Computed properties of SrPbSn2O6 (P42/mcm)

SrPbSn2O6 was modelled from SrSnO3 (I4/mcm) by replacing 50% of the Sr by Pb in an ordered pattern, then rearranging the Pb and Sr atoms into a pattern of space group P42/mcm.

Method
Structure relaxed by HSE06 in the program VASP. Also run on that structure: G0W0@HSE06 (VASP).

Computing times, on virtual CPUs of a shared Intel Xeon server
Method | k-points | One run
HSE06 (VASP) | 3×3×2 | 9.4 min on 16 CPUs
r2SCAN (VASP) | 4×4×3 | 4.8 min on 2 CPUs
LMBJ (VASP) | 4×4×3 | 5.8 min on 2 CPUs
DD-r2SCANH (VASP) | 2×2×2 | 5 min on 12 CPUs
G0W0@HSE06 (VASP) | 2×2×2 | 46 min on 16 CPUs
evGW0@r2SCAN (VASP) | 2×2×2 | 24 min on 16 CPUs
G0W0+BSE (VASP) | 4×4×3 | 20 min on 16 CPUs
One run is the wall time to compute the 20-atom cell from scratch, at fixed geometry with those k-points, plus any analysis of its bands, orbitals and charges, which differs between methods. One run of DD-r2SCANH (VASP) leaves out the run for its permittivity. Semilocal runs correct the energies, forces and stresses of HSE06 (VASP) for a coarse k-mesh, and a single run's time leaves them out. The time of a method with +BSE in its name includes its semilocal bands and screening, but not the run whose gap it borrows.

A machine-learned potential finds that this structure, once disturbed, distorts and gains at least 8 meV per atom. The G0W0@HSE06 gap is rough, as its basis and k-mesh aren't fully converged. Spin-orbit coupling is left out of the properties listed below, though the crystal holds Pb. The HSE06 k-mesh is coarse, which can put its gap about 0.05 eV off.

Structure
The crystal is tetragonal (P42/mcm). Its primitive cell in extended XYZ format, in Å:
20
Lattice="-5.69 0 0 0 0 5.69 0 8.2442 0" pbc="T T T"
O 0 6.183 0
O -2.845 2.061 2.845
O 0 2.061 0
O -2.845 6.183 2.845
O -3.997 0 1.152
O -1.127 4.122 3.972
O -4.563 4.122 1.718
O -1.693 0 4.538
O -1.127 0 1.718
O -3.997 4.122 4.538
O -1.693 4.122 1.152
O -4.563 0 3.972
Pb -2.845 6.183 0
Pb -2.845 2.061 0
Sr 0 2.061 2.845
Sr 0 6.183 2.845
Sn 0 0 0
Sn -2.845 4.122 2.845
Sn 0 4.122 0
Sn -2.845 0 2.845

Properties
Band gap (eV): HSE06 gives 2.99, G0W0@HSE06 gives 3.90
Formation energy (eV/atom): HSE06 gives −1.857
Volume per atom (Å³): HSE06 gives 13.35

In HSE06 the gap is indirect. The self-consistent evGW0@r2SCAN in the program VASP gives a band gap of 3.77 eV. Local-orbital PBEsol in the program SIESTA disagrees on the band gap, giving 1.49 eV. PBEsol in the program VASP disagrees on the band gap, giving 1.62 eV. Excitons were added by the Bethe-Salpeter equation (G0W0+BSE, in VASP), on r2SCAN bands moved rigidly to the gap of G0W0@HSE06. The equation's k-mesh and limited bands can put its refractive index 5% off, or 10% near the absorption edge. Too narrow a borrowed gap puts the excitons too low by as much, and an index too high. In G0W0+BSE, the mean refractive index at 589 nm is 2.17.

Stability
At 0 K, the machine-learned potential MACE-MPA-0 finds it unstable, with imaginary vibration at the zone centre (down to 100i cm⁻¹).